Relaxed structures: PtBi

Hydrostatic pressure was applied to PtBi. The atoms and the lattice relaxed at each pressure.

PtBi (P63/mmc), at 1.5 GPa, relaxed in PBEsol (VASP):
{"group": "P6_3/mmc", "cell": {"a": 4.346, "c": 5.47}, "sites": [["Bi", "2c", "1/3", "2/3", 0.25], ["Pt", "2a", 0, 0, 0]]}

PtBi (P63/mmc), at 3 GPa, relaxed in PBEsol (VASP):
{"group": "P6_3/mmc", "cell": {"a": 4.327, "c": 5.456}, "sites": [["Bi", "2c", "1/3", "2/3", 0.25], ["Pt", "2a", 0, 0, 0]]}

PtBi (P63/mmc), at 4.5 GPa, relaxed in PBEsol (VASP):
{"group": "P6_3/mmc", "cell": {"a": 4.309, "c": 5.442}, "sites": [["Bi", "2c", "1/3", "2/3", 0.25], ["Pt", "2a", 0, 0, 0]]}
